Relaxed structures: AgP2

In AgP2, one P atom in 16 (5-fold site) was replaced by Ge, Se or Sn. All runs used one cell of 24 atoms, in which the atoms and the lattice relaxed.

Ge substituting for P (5-fold site) in AgP2 (P21/c), 1 in 16, relaxed in PBEsol (VASP):
24
Lattice="-3.2135 0.1131 7.0352 6.3578 5.0779 0.0623 -6.2187 4.9037 0.1589" pbc="T T T"
P 2.308 3.04 0.498
P -3.94 2.97 0.635
Ag -1.123 5.083 0.845
Ag 5.281 5.143 0.793
P 1.027 1.463 1.34
P 1.103 6.469 1.511
Ge 3.62 3.861 2.242
P -2.717 3.818 2.263
Ag -0.372 2.904 2.841
Ag -0.283 7.904 2.984
P -3.875 5.51 3.054
P 2.387 5.627 3.068
P -5.475 4.507 4.236
P 0.783 4.618 4.191
Ag -2.777 2.238 4.314
Ag -2.688 7.137 4.461
P -6.65 6.194 5.003
P -0.354 6.314 5.016
P -4.196 3.648 5.801
P -4.141 8.612 5.874
Ag -8.227 4.894 6.382
Ag -1.984 5.06 6.401
P -5.466 7.017 6.653
P 0.867 7.105 6.67

Se substituting for P (5-fold site) in AgP2 (P21/c), 1 in 16, relaxed in PBEsol (VASP):
24
Lattice="-3.206 0.008 7.0769 6.0795 4.8303 -0.1263 -6.4626 5.3006 -0.0298" pbc="T T T"
Ag 4.969 5.333 0.384
P 2.274 2.876 0.475
P -4.076 3.165 0.579
Ag -1.416 5.523 0.604
P 0.897 6.292 1.301
P -5.361 6.56 1.326
Se -2.737 8.989 2.007
P -2.793 4.103 2.105
Ag -0.48 2.528 2.803
Ag -0.671 7.511 2.756
P -4.117 5.687 2.907
P 2.059 5.635 2.991
P 0.474 4.502 3.972
P -5.764 4.66 4.026
Ag -2.906 2.696 4.215
Ag -3.073 7.387 4.368
P -7.096 6.283 4.776
P -0.894 6.063 4.869
P 1.766 3.615 5.524
P -4.534 3.88 5.669
Ag -8.442 4.85 6.301
P -5.81 7.198 6.311
Ag -2.217 4.62 6.393
P 0.417 7.011 6.358

Sn substituting for P (5-fold site) in AgP2 (P21/c), 1 in 16, relaxed in PBEsol (VASP):
24
Lattice="-3.2212 -0.0394 7.0573 6.2031 4.873 -0.1193 -6.482 5.218 -0.0589" pbc="T T T"
P 2.221 2.904 0.416
Ag 5.135 5.365 0.364
P -4.064 3.101 0.582
Ag -1.372 5.518 0.631
P -5.36 6.469 1.231
P 1.001 6.281 1.296
Sn 3.813 3.862 2.146
P -2.783 4.055 2.098
Ag -0.482 2.488 2.774
Ag -0.582 7.473 2.763
P -4.135 5.641 2.872
P 2.174 5.578 3.013
P 0.574 4.414 3.985
P -5.74 4.561 3.979
Ag -2.912 2.628 4.206
Ag -2.99 7.327 4.277
P -7.092 6.16 4.736
P -0.729 6.021 4.822
P 1.827 3.542 5.577
P -4.538 3.835 5.657
Ag -8.453 4.684 6.221
Ag -2.207 4.65 6.278
P 0.552 6.981 6.328
P -5.861 7.081 6.296
